Crystal record: PrFe4P6 (C2/c)

The starting structure is that of SrPt4P6 (C2/c), with Sr replaced by Pr, and Pt replaced by Fe.

VASP relaxed the atoms and the lattice in PBE, with PBE PAW potentials (P, Fe_pv, Pr_3), a 520 eV cutoff, Gaussian smearing of 0.1 eV and 5×5×3 k-points along the computed cell's own vectors. The spins are collinear and spin–orbit coupling is left out, so no moment has an orbital part. An atom's moment is the part within a sphere round it, so the atoms' moments needn't add up to the cell's.

Computing times, on virtual CPUs of a shared server
Method | k-points | Work | Runs | Total CPU time
PBE (VASP) | 5×5×3 | 1 cell of 22 atoms, relaxed | 6 | 7 h
A total includes any relaxation, mostly from another method's geometry, and further runs for band edges, spin states, other properties or references, whose cells and meshes can differ.

The atoms moved far, or the cell changed much in shape, as it relaxed. So its bonds may not be those of the starting structure. The 4f electrons of Pr are frozen in the core, as in Pr³⁺, so no computed moment includes theirs. By Hund's rules the free ion has 3.2 μB, from spin and orbit together, and a crystal's field can lower that. The PBE formation energy is against the pure elements, each relaxed by the same method, and has no fitted corrections. In a test on known compounds, such values lay typically 0.05 eV per atom from measured enthalpies, and over 0.18 in one case of ten. It doesn't show whether the crystal is stable against other compounds.

The crystal is monoclinic (C2/c). Its 22-atom cell in extended XYZ format, in Å:
22
Lattice="4.2616 -3.7278 -0.4839 4.2616 3.7278 -0.4839 -1.4627 0 9.8926" pbc="T T T"
P 0.566 0.081 6.789
P 5.763 0.081 7.083
P 6.494 -0.081 2.136
P 1.298 -0.081 1.842
P 6.354 -0.791 -0.346
P 1.438 -0.791 4.325
P 0.707 0.791 9.271
P 5.622 0.791 4.6
P 3.86 1.789 8.619
P 2.469 1.789 5.252
P 4.592 -1.789 3.672
P 3.2 -1.789 0.306
Fe 5.099 -1.66 1.457
Fe 2.693 -1.66 2.522
Fe 3.53 0 4.462
Fe 4.262 0 -0.484
Fe -0.731 0 4.946
Fe 0 0 0
Fe 4.367 1.66 6.403
Fe 1.962 1.66 7.468
Pr 3.896 1.29 1.989
Pr 3.165 -1.29 6.936

Spin moments in μB, without the 4f electrons of Pr, in the same order of atoms:
PBE: 0.00 0.00 0.00 0.00 0.00 0.00 0.00 0.00 0.00 0.00 0.00 0.00 0.01 0.01 −0.01 −0.01 0.02 0.02 0.01 0.01 0.00 0.00

Net spin moment of the 22-atom cell, without the 4f electrons of Pr: PBE gives 0.06 μB
Formation energy: PBE gives −0.429 eV/atom
Volume: PBE gives 14.05 Å³ per atom

In PBE the state given has no atom with a moment of 0.1 μB or more, and no gap or one of under 0.1 eV. Its spins started with sizes of 3 μB on Fe. The crystal was first relaxed from a start with parallel spins, and two other patterns of signs were then tried at that geometry. Both ended with much the same moments as the first. An order that wasn't tried may lie lower. The relaxation kept the symmetry of the atoms and their starting spins. Any distortions of under 0.02 Å were then averaged out.